Relaxed structures: In2GaAl2P5

In In2GaAl2P5, one In atom in 6 (site 2 of 2) was replaced by Mg or Pb. All runs used one cell of 30 atoms, in which the atoms and the lattice relaxed.

In2GaAl2P5 (Cm), relaxed in r2SCAN (VASP):
{"group": "Cm", "cell": {"a": 13.205, "b": 3.977, "c": 9.777, "beta": 119.38}, "sites": [["Al", "2a", 0.1933, 0, 0.7883], ["Al", "2a", 0.3988, 0, 0.5998], ["Ga", "2a", 0.1068, 0.5, 0.4127], ["In", "2a", 0.3043, 0.5, 0.2036], ["In", "2a", 0.497, 0.5, 0.9977], ["P", "2a", 0.0158, 0, 0.2697], ["P", "2a", 0.0953, 0.5, 0.6489], ["P", "2a", 0.2005, 0, 0.0337], ["P", "2a", 0.3021, 0.5, 0.463], ["P", "2a", 0.386, 0, 0.8326]]}

Mg substituting for In (site 2 of 2) in In2GaAl2P5 (Cm), 1 in 6, relaxed in PBE (VASP):
30
Lattice="-6.6525 -5.969 -0.0234 -6.6525 5.969 -0.0234 4.808 0 -8.5942" pbc="T T T"
In -1.89 1.99 -8.603
P 0.669 -2.043 -8.321
P -5.983 0.053 -8.344
P 0.652 1.99 -8.319
In -5.425 -1.954 -6.888
In 1.227 -0.035 -6.865
Mg -5.429 1.99 -6.838
P -2.932 -1.988 -6.302
P -9.584 -0.002 -6.325
P -2.973 1.99 -6.295
Ga -2.389 -3.979 -5.057
Ga -2.393 0.023 -5.087
Ga -2.393 3.956 -5.087
P -6.702 1.99 -4.655
P -6.692 -1.978 -4.644
P -0.04 -0.011 -4.62
Al -6.07 -3.979 -3.471
Al -6.077 0.027 -3.465
Al -6.077 3.953 -3.465
P -3.704 -3.979 -3.034
P -3.697 0.004 -3.048
P -3.697 3.975 -3.048
Al -9.732 -0.011 -1.855
Al -3.08 -1.979 -1.831
Al -3.068 1.99 -1.841
P -7.373 -3.979 -1.47
P -7.377 0 -1.464
P -7.377 3.98 -1.464
In -6.647 -1.987 -0.039
In 0.005 -0.003 -0.016

Mg substituting for In (site 2 of 2) in In2GaAl2P5 (Cm), 1 in 6, relaxed in r2SCAN (VASP):
30
Lattice="-6.6036 -5.9165 -0.022 -6.6036 5.9165 -0.022 4.7743 0 -8.5325" pbc="T T T"
In -1.875 1.972 -8.535
P 0.664 -2.02 -8.264
P -5.94 0.048 -8.286
P 0.648 1.972 -8.26
In -5.384 -1.938 -6.833
In 1.219 -0.034 -6.811
Mg -5.384 1.972 -6.786
P -2.911 -1.971 -6.254
P -9.514 -0.001 -6.276
P -2.944 1.972 -6.244
Ga -2.374 -3.944 -5.021
Ga -2.377 0.02 -5.047
Ga -2.377 3.925 -5.047
P -6.648 -1.961 -4.613
P -0.044 -0.011 -4.591
P -6.661 1.972 -4.622
Al -6.026 -3.944 -3.446
Al -6.032 0.026 -3.442
Al -6.032 3.918 -3.442
P -3.676 -3.944 -3.019
P -3.668 0.004 -3.029
P -3.668 3.94 -3.029
Al -3.053 -1.963 -1.818
Al -9.656 -0.009 -1.84
Al -3.043 1.972 -1.827
P -7.316 -3.944 -1.456
P -7.319 0 -1.45
P -7.319 3.945 -1.45
In -6.599 -1.97 -0.031
In -6.599 5.914 -0.031

Pb substituting for In (site 2 of 2) in In2GaAl2P5 (Cm), 1 in 6, spin-polarized, relaxed in PBE (VASP):
30
Lattice="-6.6814 -6.0326 0.0036 -6.6814 6.0326 0.0036 4.8638 0 -8.6576" pbc="T T T"
P 0.667 -1.912 -8.446
P -6.014 -0.099 -8.442
P 0.718 2.011 -8.379
In -5.419 -2.025 -6.886
In 1.263 0.015 -6.89
Pb -5.444 2.011 -6.873
P -2.913 -2.018 -6.315
P -9.594 0.008 -6.312
P -2.782 2.011 -6.333
Ga -2.371 -0.005 -5.089
Ga -2.371 4.027 -5.089
Ga -2.432 -4.022 -5.048
P -6.691 -2.001 -4.636
P -0.009 -0.01 -4.64
P -6.791 2.011 -4.474
Al -6.099 -4.022 -3.456
Al -6.083 -0.015 -3.417
Al -6.083 4.036 -3.417
P -3.689 0.017 -3.06
P -3.689 4.005 -3.06
P -3.733 -4.022 -3.02
Al -3.076 -1.994 -1.868
Al -9.757 -0.017 -1.864
Al -3.055 2.011 -1.836
P -7.389 -4.022 -1.449
P -7.41 -0.008 -1.438
P -7.41 4.029 -1.438
In -6.682 2.011 -0.054
In -6.738 -2.011 -0.016
In -0.056 0 -0.02

Pb substituting for In (site 2 of 2) in In2GaAl2P5 (Cm), 1 in 6, spin-polarized, relaxed in r2SCAN (VASP):
30
Lattice="-6.6208 -5.9711 0.0065 -6.6208 5.9711 0.0065 4.8236 0 -8.5858" pbc="T T T"
P 0.667 -1.905 -8.379
P -5.954 -0.086 -8.372
P 0.719 1.99 -8.307
In -5.37 -1.996 -6.83
In 1.251 0.006 -6.836
Pb -5.39 1.99 -6.794
P -2.886 -1.998 -6.258
P -9.507 0.007 -6.251
P -2.745 1.99 -6.278
Ga -2.403 -3.981 -5.011
Ga -2.349 -0.006 -5.047
Ga -2.349 3.987 -5.047
P -6.633 -1.979 -4.601
P -0.012 -0.011 -4.607
P -6.743 1.99 -4.412
Al -6.042 -3.981 -3.429
Al -6.029 -0.019 -3.381
Al -6.029 4 -3.381
P -3.694 -3.981 -3.006
P -3.653 0.015 -3.04
P -3.653 3.966 -3.04
Al -3.044 -1.976 -1.853
Al -9.664 -0.014 -1.847
Al -3.027 1.99 -1.822
P -7.32 -3.981 -1.435
P -7.339 -0.013 -1.413
P -7.339 3.994 -1.413
In -6.676 -1.996 -0.004
In -0.056 0.006 -0.01
In -6.619 1.99 -0.047
